Crystal record: Mg4ZrGeO8 (I-4)

Mg4ZrGeO8 was built from Mg2GeO4 (I-42d; itself made from Zn2SiO4 by substitution) by replacing 50% of the Ge by Zr in an ordered pattern.

VASP relaxed the cell in PBEsol, with PBE PAW potentials (O, Mg, Ge_d, Zr_sv), a 520 eV cutoff, Gaussian smearing of 0.02 eV. That geometry also served for the hybrid PBE0+D3(BJ)-ATM (our DFT code). A copy was also relaxed with the machine-learned potential MACE-MPA-0+D3(BJ).

Computing times, on virtual CPUs of a shared Intel Xeon (Granite Rapids) server
Method | k-points | One run
PBEsol (VASP) | 5×5×5 | not given
r2SCAN (our DFT code) | 5×5×5 | 2.4 min on 2 CPUs
PBE0+D3(BJ)-ATM (our DFT code) | 3×3×3 | 5.1 min on 1 CPU
MACE-MPA-0+D3(BJ) | n/a | 1.2 s on 1 CPU
One run is the wall time to compute the 14-atom cell from scratch, at fixed geometry with those k-points, plus any analysis of its bands, orbitals and charges, which differs between methods.

The crystal is tetragonal (I-4). Its primitive cell in fractional coordinates:
a, b, c = 6.178, 6.178, 6.178 Å; α, β, γ = 108.44°, 108.44°, 111.55°
O 0.1559 0.3867 0.8146
O 0.6133 0.4279 0.7691
O 0.1806 0.8861 0.256
O 0.1139 0.3699 0.2945
O 0.0755 0.8194 0.7055
O 0.6587 0.8441 0.2309
O 0.5721 0.3413 0.1854
O 0.6301 0.9245 0.744
Mg 0.7334 0.1141 0.1104
Mg 0.0037 0.623 0.8896
Mg 0.377 0.2666 0.3807
Mg 0.8859 0.9963 0.6193
Zr 0.25 0.75 0.5
Ge 0.5 0.5 0

At 0 K, PBEsol finds no imaginary vibration at the zone centre. Its PBEsol energy of mixing from Mg2GeO4 and Mg2ZrO4 in the I-42d structure is +18 meV/atom.

Property | Method and value
Band gap (eV) | PBEsol gives 3.13, PBE0+D3(BJ)-ATM gives 5.64
Formation energy (eV/atom) | PBEsol gives −2.637, MACE-MPA-0+D3(BJ) gives −2.745
Volume per atom (Å³) | PBEsol gives 12.95, MACE-MPA-0+D3(BJ) gives 13.18
Mean static permittivity | PBEsol gives 9.0

In PBEsol the gap is nearly direct; the valence edge is mainly O p.